Relaxed structures: CsPbBr3

Shear strain was applied to CsPbBr3 between [110] and [001]. The strain is the decrease of the right angle between them, in hundredths of a radian. Only the atoms relaxed in the strained cells.

CsPbBr3 (Pm-3m), +1.8% shear strain between [110] and [001], relaxed in PBEsol:
{"group": "C2/m", "cell": {"a": 8.297, "b": 8.296, "c": 5.867, "beta": 91.03}, "sites": [["Br", "2b", 0, 0.5, 0], ["Br", "4f", 0.25, 0.25, 0.5], ["Cs", "2a", 0, 0, 0], ["Pb", "2d", 0, 0.5, 0.5]]}

CsPbBr3 (Pm-3m), +3.6% shear strain between [110] and [001], relaxed in PBEsol:
{"group": "C2/m", "cell": {"a": 8.298, "b": 8.296, "c": 5.867, "beta": 92.06}, "sites": [["Br", "2b", 0, 0.5, 0], ["Br", "4f", 0.25, 0.25, 0.5], ["Cs", "2a", 0, 0, 0], ["Pb", "2d", 0, 0.5, 0.5]]}

CsPbBr3 (Pm-3m), +5.4% shear strain between [110] and [001], relaxed in PBEsol:
{"group": "C2/m", "cell": {"a": 8.299, "b": 8.296, "c": 5.869, "beta": 93.09}, "sites": [["Br", "2b", 0, 0.5, 0], ["Br", "4f", 0.25, 0.25, 0.5], ["Cs", "2a", 0, 0, 0], ["Pb", "2d", 0, 0.5, 0.5]]}
